Computed properties of Sr3Al3SiGeNbO14 (P3)

This crystal was modelled from Sr3Ga3Ge2NbO14 (P321) by replacing Ga by Al, then replacing 50% of the Ge by Si in an ordered pattern.

How was it computed?
We optimised the atoms and lattice with plane-wave r2SCAN in VASP, keeping the symmetry. We then ran the hybrid HSE06 (VASP) on the result. For comparison we relaxed it with PBEsol (GPAW).

Computing times, on virtual CPUs of a shared Intel Xeon server
Method | k-points | One run
r2SCAN (VASP) | 3×3×4 | not given
PBEsol (GPAW) | 3×3×4 | 3.8 min on 4 CPUs
MS2 (GPAW) | 3×3×4 | 22 min on 8 CPUs
MS-B86bl (VASP) | 3×3×4 | not given
HSE06 (VASP) | 2×2×2 | not given
DD-PBE0 (VASP) | 2×2×2 | not given
HSE06+BSE (VASP) | 3×3×4 | not given
One run is the wall time to compute the 23-atom cell from scratch, at fixed geometry with those k-points, plus any analysis of its bands, orbitals and charges, which differs between methods. One run of DD-PBE0 (VASP) leaves out the run for its permittivity. The time of a method with +BSE in its name includes its semilocal bands and screening, but not the run whose gap it borrows.

Optical values are for the mean permittivity over polarisations, from direct transitions, broadened by 0.1 eV or more, and lack excitons, local fields and phonons. They have a k-mesh of their own (4×4×6), which can leave them a few per cent off. For HSE06 they come from the transitions of r2SCAN, all moved by the difference between the direct gaps, which can jump by a few tenths of an eV where that gap changes its k-point or its bands. The onset of absorption is not the band gap. In tests on known crystals, it was typically 23% too low in PBEsol and 8% too low in r2SCAN, but 9% too high with the hybrid HSE06.

Where are the atoms?
data_Sr3Al3SiGeNbO14
_symmetry_space_group_name_H-M 'P3'
_symmetry_Int_Tables_number 143
_cell_length_a 8.284
_cell_length_b 8.284
_cell_length_c 5.029
_cell_angle_alpha 90
_cell_angle_beta 90
_cell_angle_gamma 120
loop_
_atom_site_label
_atom_site_fract_x
_atom_site_fract_y
_atom_site_fract_z
O1 0.3333 0.6667 0.7872
O2 0.6667 0.3333 0.1808
O3 0.0962 0.2206 0.7644
O4 0.2216 0.1045 0.2397
O5 0.2935 0.4679 0.3384
O6 0.4636 0.3163 0.664
Al1 0.2508 0.2587 0.5006
Si1 0.3333 0.6667 0.4692
Ge1 0.6667 0.3333 0.5228
Sr1 0.0044 0.4268 0.0056
Nb1 0 0 0.0017

What does the calculation predict?
Property | Method and value
Band gap (eV) | r2SCAN gives 4.47, HSE06 gives 5.61, PBEsol gives 3.96
Formation energy (eV/atom) | r2SCAN gives −3.165, PBEsol gives −2.892
Volume per atom (Å³) | r2SCAN gives 13.00, PBEsol gives 12.91
Onset of strong absorption (10 per μm), in eV | r2SCAN gives 4.53, HSE06 gives 5.64, PBEsol gives 4.14

In r2SCAN the gap is nearly direct; the valence edge is mainly O p; the conduction edge is mainly Nb d. Excitons were added by the Bethe-Salpeter equation (HSE06+BSE, in VASP), on PBEsol bands moved rigidly to the gap of HSE06. In tests, such excitons' binding energies lay up to 35% above those of published calculations. The ions are held still. In a polar crystal their screening weakens the real binding, at times severalfold if it is well under 1 eV. The equation's k-mesh and limited bands can put its refractive index 5% off, or 10% near the absorption edge. HSE06's gap is often 1 to 3 eV too narrow in a wide-gap crystal, and about 1 eV in a thin film, which puts the excitons too low by as much, and an index up to 15% too high. In HSE06+BSE, the lowest direct exciton's binding energy is 1.70 eV, the lowest bright exciton's energy is 3.96 eV and the mean refractive index at 589 nm is 1.89. The binding energy counts from the smallest direct gap, and that exciton is dark or weak.

What is known of its stability?
At 0 K, the machine-learned potential SevenNet-0 finds no imaginary vibration in a supercell of 46 atoms.